Computed properties of K8TiPbO8 (P1)

K8TiPbO8 was built from K4PbO4 (P-1) by replacing 50% of the Pb by Ti in an ordered pattern.

How was it computed?
Structure relaxed by PBEsol in the program VASP. Also run on that structure: the hybrid HSE06 (VASP). Relaxed separately: the machine-learned potential MACE-MPA-0.

Computing times, on virtual CPUs of a shared server
Method | k-points | One run
PBEsol (VASP) | 4×4×3 | 4 min on 4 CPUs
r2SCAN+rVV10 (VASP) | 4×4×3 | 4.2 min on 16 CPUs
HSE06 (VASP) | 2×2×2 | 3.5 min on 16 CPUs
MACE-MPA-0 | n/a | under 1 s on 1 CPU
One run is the wall time to compute the 18-atom cell from scratch, at fixed geometry with those k-points, plus any analysis of its bands, orbitals and charges, which differs between methods.

Spin-orbit coupling is left out of the properties listed below, though the crystal holds Pb.

Where are the atoms?
The crystal is triclinic (P1). Its primitive cell in POSCAR format:
K8TiPbO8
1.0
6.4748 0.014 -0.0272
2.4855 5.958 -0.0275
3.017 0.609 9.1828
O K Ti Pb
8 8 1 1
Direct
0.838 0.3603 0.4058
0.1649 0.6208 0.572
0.6635 0.0473 0.3045
0.3599 0.9758 0.6904
0.7158 0.4525 0.1278
0.3006 0.5233 0.887
0.1387 0.0493 0.1559
0.823 0.9777 0.8621
0.4152 0.7487 0.3254
0.5873 0.2502 0.6642
0.0427 0.2704 0.8934
0.9581 0.7267 0.1195
0.4838 0.2268 0.0689
0.5122 0.7723 0.9418
0.237 0.2485 0.4675
0.7649 0.7449 0.516
0.8435 0.2246 0.2532
0.151 0.7798 0.7446

What is known of its stability?
At 0 K, MACE-MPA-0 finds no imaginary vibration in a supercell of 72 atoms. Its PBEsol energy of mixing from K4PbO4 and K4TiO4 in the P-1 structure is +4 meV/atom.

What does the calculation predict?
Property | PBEsol | HSE06 | MACE-MPA-0
Band gap (eV) | 1.91 | 3.42 | n/a
Formation energy (eV/atom) | −1.732 | n/a | −1.801
Volume per atom (Å³) | 19.69 | n/a | 20.75
Bulk modulus (GPa) | n/a | n/a | 34

In PBEsol the gap is indirect; the valence edge is mainly O p.